Computed properties of Cd3HgS3Se (R3m)

This crystal was built from Cd3ZnS3Se (R3m; itself made from Cd3ZnS4 by substitution) by replacing Zn by Hg.

Method
We optimised the atoms and lattice with plane-wave r2SCAN in our DFT code, keeping the symmetry. We then ran the hybrid HSE06 (VASP) on the result.

Computing times, on virtual CPUs of a shared AMD EPYC server
Method | k-points | One run
r2SCAN (our DFT code) | 4×4×4 | 45 s on 1 CPU
GLLB-SC (GPAW) | 4×4×4 | not given
MS-B86bl (VASP) | 4×4×4 | not given
HSE06 (VASP) | 2×2×2 | not given
DD-RSH-CAM (VASP) | 2×2×2 | not given
One run is the wall time to compute the 8-atom cell from scratch, at fixed geometry with those k-points, plus any analysis of its bands, orbitals and charges, which differs between methods. One run of DD-RSH-CAM (VASP) leaves out the run for its permittivity.

Spin-orbit coupling is left out of the properties listed below, though the crystal holds Hg. The formation energy's elemental references include the S8 molecule. For the thermal conductivity, force constants were fitted to randomly displaced supercells, with k-meshes of their own, for the phonons' Boltzmann equation with three-phonon, four-phonon and isotope scattering. The crystal is perfect, ordered and at its 0 K volume, and conduction and scattering by electrons are left out. With r2SCAN or PBEsol, half of about 90 measured crystals came within a fifth and nine in ten within a factor of 2, not counting the softest and most anharmonic, for which no value is given. Heat that tunnels between modes is added, by Wigner's formula. A random alloy can conduct several times less than an ordered one, and tens of times less if its masses differ widely. A learned potential lacks long-range dipole forces, and is typically 10 to 25% from DFT.

Properties
Method | Band gap (eV) | Formation energy (eV/atom) | Volume per atom (Å³) | Mean lattice thermal conductivity at 300 K (W/(m K))
r2SCAN | 0.89 | −0.659 | 26.38 | 2.45
HSE06 | 1.48 | n/a | n/a | n/a

In r2SCAN the gap is direct; the valence edge is mainly S p and Se p; the conduction edge is mainly Cd s, Hg s and S s. Local-orbital LDA in the program CP2K disagrees on the band gap, giving 0.30 eV. LDA in the program Quantum ESPRESSO disagrees on the band gap, giving 0.31 eV.

Stability
At 0 K, r2SCAN finds no imaginary vibration at the zone centre.

Structure
The crystal is trigonal, R3m (No. 160, hexagonal axes), with a = 8.422 Å, c = 10.307 Å. Its sites are S 9b (0.1677, 0.3354, 0.0842); Hg 3a (0, 0, 0.0047); Se 3a (0, 0, 0.7476); Cd 9b (0.1623, 0.3246, 0.3317).